Relaxed structures: HfZrTiNi4As4

In HfZrTiNi4As4, one Ti atom in 4 was replaced by Nb or Ta. All runs used one cell of 44 atoms, in which the atoms and the lattice relaxed.

HfZrTiNi4As4 (Pm), relaxed in HSE06:
{"group": "Pm", "cell": {"a": 6.273, "b": 3.749, "c": 7.151, "beta": 90.09}, "sites": [["As", "1a", 0.2429, 0, 0.319], ["As", "1a", 0.7096, 0, 0.5862], ["As", "1b", 0.2408, 0.5, 0.8057], ["As", "1b", 0.6954, 0.5, 0.0598], ["Hf", "1a", 0.9994, 0, 0.9976], ["Ni", "1a", 0.104, 0, 0.6319], ["Ni", "1a", 0.6163, 0, 0.2506], ["Ni", "1b", 0.3251, 0.5, 0.1287], ["Ni", "1b", 0.8412, 0.5, 0.7522], ["Ti", "1b", 0.4449, 0.5, 0.5082], ["Zr", "1b", 0.9378, 0.5, 0.3814]]}

Nb substituting for Ti in HfZrTiNi4As4 (Pm), 1 in 4, relaxed in r2SCAN:
44
Lattice="-6.3058 0 7.1837 6.2695 0 7.1565 -6.2876 7.5368 0.0136" pbc="T T T"
As -4.788 5.656 1.405
Ni -0.978 1.884 1.778
Ni -5.651 7.535 2.649
As -1.829 0.005 2.953
As -1.829 3.764 2.953
Ti -3.492 1.884 3.543
Ti -3.492 5.658 3.539
Zr -0.388 1.884 4.444
Zr -6.689 5.653 4.463
As -4.765 3.765 4.897
As -4.766 7.519 4.923
Ni -2.414 3.774 5.376
Ni -8.701 7.531 5.389
Ni -2.399 7.529 5.379
Ni -4.273 1.884 6.264
Ni 2.013 1.884 6.26
Ni -4.277 5.64 6.27
As -1.946 1.884 6.744
As -8.239 5.651 6.77
As -1.952 5.654 6.756
Hf 6.259 -0.001 7.152
Hf -6.317 3.769 7.179
Hf -0.036 3.772 7.174
Hf -6.324 7.533 7.188
As -4.814 1.884 8.564
As 1.475 1.884 8.565
As -4.807 5.649 8.575
Ni -1.005 1.884 8.943
Ni -0.998 5.668 8.946
Ni -7.286 5.638 8.959
Ni -5.669 3.77 9.819
Ni 0.611 3.773 9.798
Ni -5.677 7.532 9.811
As -1.826 3.785 10.098
As -8.114 7.52 10.112
Nb -3.503 1.884 10.735
Ti -3.51 5.647 10.709
Zr -0.435 1.884 11.61
Zr -6.708 5.652 11.634
As 1.504 0.004 12.053
As -4.784 3.786 12.093
Ni -2.417 3.776 12.549
Ni -4.295 5.665 13.44
As -1.968 1.884 13.928

Nb substituting for Ti in HfZrTiNi4As4 (Pm), 1 in 4, relaxed in PBEsol:
44
Lattice="-6.2293 0 7.1484 6.2225 0 7.1468 -6.2259 7.4777 0.0008" pbc="T T T"
As -4.713 5.613 1.381
Ni -0.966 1.869 1.776
Ni 0.651 0.001 2.624
As -1.805 0.004 2.942
As -1.805 3.735 2.942
Ti -3.455 1.869 3.528
Ti -3.455 5.614 3.525
Zr -0.388 1.869 4.442
Zr -6.624 5.609 4.446
As -4.716 3.737 4.862
As -4.719 7.462 4.886
Ni -2.389 3.742 5.364
Ni -8.615 7.474 5.365
Ni -2.378 7.473 5.366
Ni -4.219 1.869 6.22
Ni 2.002 1.869 6.232
Ni -4.223 5.597 6.229
As -1.925 1.869 6.738
As 4.296 1.869 6.749
As -8.157 5.607 6.747
As -1.931 5.61 6.747
Hf -6.24 3.74 7.135
Hf -0.019 3.743 7.145
Hf -6.245 7.473 7.146
Hf -0.014 7.476 7.135
As -4.729 1.869 8.513
As 1.503 1.869 8.531
As -4.717 5.604 8.528
Ni -0.975 1.869 8.92
Ni -7.194 5.593 8.921
Ni -0.969 5.623 8.92
Ni -5.578 3.738 9.773
Ni 0.645 3.744 9.765
Ni -5.581 7.473 9.766
As -1.783 3.755 10.066
As -8.009 7.461 10.067
Nb -3.452 1.869 10.686
Ti -3.458 5.602 10.673
Zr -0.411 1.869 11.586
Zr -6.627 5.607 11.593
As 1.507 0.002 12.009
As -4.722 3.755 12.034
Ni -2.381 3.744 12.513
Ni -4.226 5.62 13.377

Nb substituting for Ti in HfZrTiNi4As4 (Pm), 1 in 4, relaxed in HSE06:
44
Lattice="-6.2685 0 7.1558 6.2574 0 7.1506 -6.2629 7.5312 0.0026" pbc="T T T"
Hf -0.004 0.001 0.014
As -4.757 5.649 1.387
Ni -0.999 1.883 1.769
Ni -5.599 7.521 2.64
As -1.824 0.005 2.963
As -1.824 3.761 2.963
Ti -3.478 1.883 3.535
Ti -3.479 5.656 3.512
Zr -0.377 1.883 4.413
Zr -6.654 5.65 4.432
As -4.747 3.762 4.873
As -4.748 7.517 4.896
Ni -2.407 3.778 5.359
Ni -8.67 7.519 5.361
Ni -2.394 7.518 5.363
Ni -4.242 1.883 6.238
Ni 2.024 1.883 6.244
Ni -4.246 5.64 6.235
As -1.91 1.883 6.702
As -8.177 5.646 6.727
As -1.914 5.651 6.724
Hf -6.273 3.764 7.169
Hf -0.02 3.767 7.175
Hf -6.283 7.53 7.178
As -4.77 1.883 8.545
As -4.762 5.648 8.54
As 1.492 1.883 8.555
Ni -1.016 1.883 8.918
Ni -7.272 5.633 8.926
Ni -1.009 5.664 8.924
Ni -5.605 3.776 9.794
Ni 0.649 3.776 9.784
Ni -5.614 7.52 9.787
As -1.803 3.783 10.098
As -8.066 7.514 10.1
Nb -3.478 1.883 10.711
Ti -3.485 5.641 10.665
Zr -0.412 1.883 11.561
Zr -6.66 5.647 11.585
As 1.511 0.003 12.024
As -4.754 3.78 12.049
Ni -2.4 3.779 12.516
Ni -4.251 5.657 13.388
As -1.916 1.883 13.868

Ta substituting for Ti in HfZrTiNi4As4 (Pm), 1 in 4, relaxed in r2SCAN:
44
Lattice="-6.3048 0 7.1837 6.2682 0 7.1562 -6.2865 7.5319 0.0137" pbc="T T T"
As -4.787 5.65 1.406
Ni -0.971 1.883 1.781
Ni 0.643 0.003 2.638
As -1.828 0.004 2.952
As -1.828 3.762 2.952
Ti -3.492 1.883 3.541
Ti -3.495 5.65 3.539
Zr -0.391 1.883 4.446
Zr -6.691 5.647 4.461
As -4.765 3.763 4.897
As -4.769 7.513 4.921
Ni 3.88 0.005 5.363
Ni -2.414 3.773 5.375
Ni -8.701 7.525 5.389
Ni 2.023 1.883 6.249
Ni -4.268 1.883 6.262
Ni -4.274 5.638 6.271
As -1.945 1.883 6.744
As -8.236 5.644 6.768
As -1.949 5.654 6.754
Hf -6.312 3.767 7.181
Hf -0.036 3.769 7.173
Hf -6.323 7.529 7.187
Hf -0.025 7.53 7.167
As -4.799 1.883 8.564
As 1.475 1.883 8.561
As -4.806 5.648 8.576
Ni -1.011 1.883 8.943
Ni -0.998 5.662 8.945
Ni -7.285 5.636 8.958
Ni -5.662 3.763 9.821
Ni 0.606 3.768 9.799
Ni -5.681 7.53 9.812
As -1.835 3.78 10.099
As -8.122 7.517 10.113
Ta -3.503 1.883 10.74
Ti -3.513 5.647 10.709
Zr -0.432 1.883 11.613
Zr -6.709 5.651 11.631
As 1.503 0.003 12.054
As -4.788 3.785 12.091
Ni -2.425 3.761 12.547
Ni -4.292 5.66 13.441
As -1.96 1.883 13.937

Ta substituting for Ti in HfZrTiNi4As4 (Pm), 1 in 4, relaxed in PBEsol:
44
Lattice="-6.2296 0 7.1492 6.2211 0 7.1461 -6.2253 7.4749 0.0015" pbc="T T T"
As -4.713 5.609 1.382
Ni -0.96 1.869 1.779
Ni 0.656 0.004 2.626
As -1.805 0.004 2.942
As -1.805 3.734 2.942
Ti -3.455 1.869 3.526
Ti -3.458 5.609 3.526
Zr -0.391 1.869 4.443
Zr -6.626 5.605 4.445
As -4.716 3.736 4.863
As -4.723 7.456 4.887
Ni 3.841 0.005 5.362
Ni -2.39 3.742 5.363
Ni -8.615 7.47 5.365
Ni -4.216 1.869 6.219
Ni 2.008 1.869 6.224
Ni -4.221 5.595 6.231
As -1.924 1.869 6.738
As -8.155 5.602 6.747
As -1.93 5.61 6.745
As 4.301 1.869 6.756
Hf -6.238 3.74 7.138
Hf -0.02 3.741 7.145
Hf -6.246 7.472 7.146
Hf -0.012 7.473 7.136
As -4.719 1.869 8.511
As 1.503 1.869 8.528
As -4.717 5.604 8.53
Ni -0.981 1.869 8.921
Ni -7.194 5.592 8.921
Ni -0.969 5.621 8.92
Ni -5.573 3.733 9.776
Ni 0.64 3.739 9.766
Ni -5.585 7.473 9.767
As -1.791 3.754 10.066
As -8.017 7.459 10.068
Ta -3.453 1.869 10.692
Ti -3.462 5.604 10.674
Zr -0.41 1.869 11.589
Zr -6.631 5.608 11.593
As 1.505 0.002 12.009
As -4.727 3.756 12.034
Ni -2.388 3.732 12.511
Ni -4.225 5.617 13.378

Ta substituting for Ti in HfZrTiNi4As4 (Pm), 1 in 4, relaxed in HSE06:
44
Lattice="-6.2708 0 7.1567 6.2585 0 7.1504 -6.2646 7.527 0.0031" pbc="T T T"
Hf -0.002 0 0.014
As -4.757 5.645 1.389
Ni -0.994 1.882 1.772
Ni -5.597 7.523 2.642
As -1.825 0.004 2.964
As -1.825 3.759 2.964
Ti -3.481 1.882 3.533
Ti -3.483 5.649 3.515
Zr -0.385 1.882 4.415
Zr -6.659 5.645 4.429
As -4.749 3.761 4.875
As -4.755 7.511 4.896
Ni -2.409 3.777 5.36
Ni -8.674 7.514 5.363
Ni -2.403 7.525 5.362
Ni -4.239 1.882 6.235
Ni 2.032 1.882 6.235
Ni -4.244 5.638 6.238
As -1.91 1.882 6.704
As -8.177 5.64 6.725
As -1.912 5.65 6.722
Hf -6.273 3.764 7.171
Hf -0.022 3.765 7.175
Hf -6.286 7.526 7.179
As -4.761 1.882 8.54
As -4.763 5.646 8.543
As 1.493 1.882 8.552
Ni -1.021 1.882 8.919
Ni -7.273 5.63 8.926
Ni -1.009 5.661 8.923
Ni -5.604 3.768 9.796
Ni 0.644 3.772 9.785
Ni -5.621 7.519 9.788
As -1.81 3.78 10.099
As -8.075 7.51 10.102
Ta -3.479 1.882 10.713
Ti -3.49 5.642 10.669
Zr -0.407 1.882 11.565
Zr -6.665 5.645 11.583
As 1.51 0.002 12.025
As -4.761 3.779 12.05
Ni -2.409 3.765 12.515
Ni -4.25 5.653 13.391
As -1.911 1.882 13.877
